Relaxed structures: Ta2WCN2

Films of Ta2WCN2 with (010) faces were cut to different thicknesses. Each has the bulk's composition, and bare surfaces. Indices refer to the conventional cell of the ordered crystal (Amm2). On the hexagonal axes of the simpler crystal in which C and N aren't told apart, (010) is of the type {10-10}. The in-plane lattice was held at the bulk's, and all atoms relaxed.

The (010) surface of Ta2WCN2 (Amm2), 4.6 Å film, relaxed in PBE (Quantum ESPRESSO):
6
Lattice="2.8995 0 0 0 5.186 0 0 0 16.5423" pbc="T T F"
N 0 1.54 6.524
Ta 1.45 0.163 6.906
W 0 2.472 8.271
C 0 4.494 8.271
Ta 1.45 0.163 9.636
N 0 1.54 10.018

The (010) surface of Ta2WCN2 (Amm2), 9.2 Å film, relaxed in PBE (Quantum ESPRESSO):
12
Lattice="2.8995 0 0 0 5.186 0 0 0 21.1356" pbc="T T F"
N 0 1.525 6.514
Ta 1.45 0.172 6.913
W 0 2.542 8.212
C 0 4.567 8.296
Ta 1.45 5.157 9.822
N 0 1.595 10.011
N 0 4.188 11.124
Ta 1.45 2.564 11.314
C 0 1.974 12.84
W 0 5.135 12.924
Ta 1.45 2.765 14.223
N 0 4.118 14.622

The (010) surface of Ta2WCN2 (Amm2), 13.8 Å film, relaxed in PBE (Quantum ESPRESSO):
18
Lattice="2.8995 0 0 0 5.186 0 0 0 25.7289" pbc="T T F"
N 0 1.549 6.522
Ta 1.45 0.184 6.907
W 0 2.551 8.221
C 0 4.58 8.287
Ta 1.45 5.161 9.809
N 0 1.6 10.029
N 0 4.176 11.102
Ta 1.45 2.571 11.34
C 0 1.973 12.864
W 0 5.143 12.864
Ta 1.45 2.571 14.389
N 0 4.176 14.627
N 0 1.6 15.7
Ta 1.45 5.161 15.92
C 0 4.58 17.442
W 0 2.551 17.508
Ta 1.45 0.184 18.821
N 0 1.549 19.207

The (010) surface of Ta2WCN2 (Amm2), 18.4 Å film, relaxed in PBE (Quantum ESPRESSO):
24
Lattice="2.8995 0 0 0 5.186 0 0 0 30.3222" pbc="T T F"
N 0 1.567 6.528
Ta 1.45 0.195 6.908
W 0 2.562 8.225
C 0 4.591 8.285
Ta 1.45 5.164 9.81
N 0 1.602 10.031
N 0 4.181 11.108
Ta 1.45 2.575 11.333
C 0 1.976 12.859
W 0 5.143 12.872
Ta 1.45 2.57 14.375
N 0 4.177 14.642
N 0 1.584 15.68
Ta 1.45 5.162 15.948
W 0 2.551 17.451
C 0 4.569 17.463
Ta 1.45 5.168 18.99
N 0 1.588 19.215
N 0 4.195 20.291
Ta 1.45 2.571 20.512
C 0 1.998 22.037
W 0 5.155 22.097
Ta 1.45 2.788 23.415
N 0 4.16 23.794
